Ba2Fe4P3As (Amm2)

The starting structure is Materials Project mp-1228429.

VASP relaxed the atoms and the lattice in PBE, with PBE PAW potentials (P, Fe_pv, As, Ba_sv_GW), a 520 eV cutoff, Gaussian smearing of 0.1 eV and 5×5×5 k-points along the computed cell's own vectors. The spins are collinear and spin–orbit coupling is left out, so no moment has an orbital part. An atom's moment is the part within a sphere round it, so the atoms' moments needn't add up to the cell's.

Computing times, on virtual CPUs of a shared Intel Xeon server
Method | k-points | Work | Runs | Total CPU time
PBE (VASP) | 5×5×5 | 1 cell of 10 atoms, relaxed | 8 | 3.7 h
A total includes any relaxation, mostly from another method's geometry, and further runs for band edges, spin states, other properties or references, whose cells and meshes can differ.

The PBE formation energy is against the pure elements, each relaxed by the same method, and has no fitted corrections. In a test on known compounds, such values lay typically 0.05 eV per atom from measured enthalpies, and over 0.18 in one case of ten. It doesn't show whether the crystal is stable against other compounds.

The crystal is orthorhombic (Amm2). Its 10-atom cell in fractional coordinates:
a, b, c = 5.452, 6.757, 6.757 Å; α, β, γ = 47.58°, 90°, 90°
P 0 0.6617 0.6617
P 0 0.3378 0.3378
P 0.5 0.837 0.837
Fe 0.7538 0.5052 0.9979
Fe 0.2462 0.9979 0.5052
Fe 0.7538 0.9979 0.5052
Fe 0.2462 0.5052 0.9979
As 0.5 0.1508 0.1508
Ba 0.5 0.4955 0.4955
Ba 0 0.9969 0.9969

Spin moments in μB, in the same order of atoms:
PBE: 0.00 0.00 0.00 0.00 0.00 0.00 0.00 0.00 0.00 0.00

Net spin moment of the 10-atom cell: PBE gives 0.00 μB
Formation energy: PBE gives −0.773 eV/atom
Volume: PBE gives 18.38 Å³ per atom

In PBE the state given has no atom with a moment of 0.1 μB or more, and no gap or one of under 0.1 eV. Its spins started with sizes of 3 μB on Fe. The crystal was first relaxed from a start with parallel spins, and two other patterns of signs were then tried at that geometry. Both ended with much the same moments as the first. An order that wasn't tried may lie lower. The relaxation kept the symmetry of the atoms and their starting spins. Any distortions of under 0.02 Å were then averaged out.